Hexagonal Sr2Co5Cd5 from first principles

Sr2Co5Cd5 was modelled from Sr2Pd5Cd5 (P-6m2; itself made from SrAg5 by substitution) by replacing Pd by Pt, then replacing Pt by Co.

How was it computed?
PBE: plane-wave DFT (Quantum ESPRESSO), gave the structure
SevenNet-l3i5: machine-learned potential, relaxed for itself

Computing times, on virtual CPUs of a shared server
Method | k-points | One run
PBE (Quantum ESPRESSO) | 7×7×4 | 3.5 min on 16 CPUs
SevenNet-l3i5 | n/a | under 1 s on 1 CPU
One run is the wall time to compute the 12-atom cell from scratch, at fixed geometry with those k-points, plus any analysis of its bands, orbitals and charges, which differs between methods.

The spins were started parallel, and another order may lie lower.

What does the calculation predict?
Method | Formation energy (eV/atom) | Spin moment per atom (μB) | Volume per atom (Å³) | Bulk modulus (GPa)
PBE | 0.140 | 0.58 | 20.29 | n/a
SevenNet-l3i5 | 0.069 | n/a | 20.39 | 57

It has no band gap in PBE, and the states at the Fermi level are mainly Co d. Local-orbital PBE in the program CP2K has no result, as it didn't converge within the allowed steps.

What is known of its stability?
At 0 K, SevenNet-l3i5 finds no imaginary vibration in a supercell of 48 atoms. In PBE it is unstable against its elements.

Where are the atoms?
The crystal is hexagonal (P-6m2). Its primitive cell in extended XYZ format, in Å:
12
Lattice="2.8443 -4.9265 0 2.8443 4.9265 0 0 0 8.6866" pbc="T T T"
Sr 0 0 6.817
Sr 0 0 1.87
Co 4.136 2.388 0
Co 2.844 0.151 0
Co 1.553 2.388 0
Co 2.844 1.642 6.901
Co 2.844 1.642 1.785
Cd 2.844 -1.642 6.723
Cd 2.844 -1.642 1.964
Cd 4.229 2.442 4.343
Cd 2.844 0.043 4.343
Cd 1.459 2.442 4.343